Tetragonal Cu6AuSn from first principles

Cu6AuSn was modelled from Ag6InSn (P4/mmm; itself made from Ag3In by substitution) by replacing Ag by Cu, then replacing In by Au.

PBE: plane-wave DFT (GPAW), gave the structure
SevenNet-l3i5: machine-learned potential, relaxed for itself
r2SCAN: meta-GGA DFT (VASP), relaxed for itself

Computing times, on virtual CPUs of a shared server
Method | k-points | One run
PBE (GPAW) | 10×10×5 | 1.9 min on 4 CPUs
r2SCAN (VASP) | 10×10×5 | not given
SevenNet-l3i5 | n/a | under 1 s on 1 CPU
One run is the wall time to compute the 8-atom cell from scratch, at fixed geometry with those k-points, plus any analysis of its bands, orbitals and charges, which differs between methods.

The density of states is a broadened average over interpolated bands, and can be 20% or more from the value at the Fermi level itself.

data_Cu6AuSn
_symmetry_space_group_name_H-M 'P4/mmm'
_symmetry_Int_Tables_number 123
_cell_length_a 3.867
_cell_length_b 3.867
_cell_length_c 7.58
_cell_angle_alpha 90
_cell_angle_beta 90
_cell_angle_gamma 90
loop_
_atom_site_label
_atom_site_fract_x
_atom_site_fract_y
_atom_site_fract_z
Cu1 0.5 0.5 0
Cu2 0 0.5 0.246
Cu3 0.5 0.5 0.5
Au1 0 0 0
Sn1 0 0 0.5

Formation energy (eV/atom): PBE gives 0.001, SevenNet-l3i5 gives 0.008, r2SCAN gives 0.014
Volume per atom (Å³): PBE gives 14.17, SevenNet-l3i5 gives 13.90, r2SCAN gives 13.55
Bulk modulus (GPa): SevenNet-l3i5 gives 132
Density of states at E_F (states/eV per atom): PBE gives 0.33, r2SCAN gives 0.30

It has no band gap in PBE.

At 0 K, SevenNet-l3i5 finds no imaginary vibration in a supercell of 32 atoms.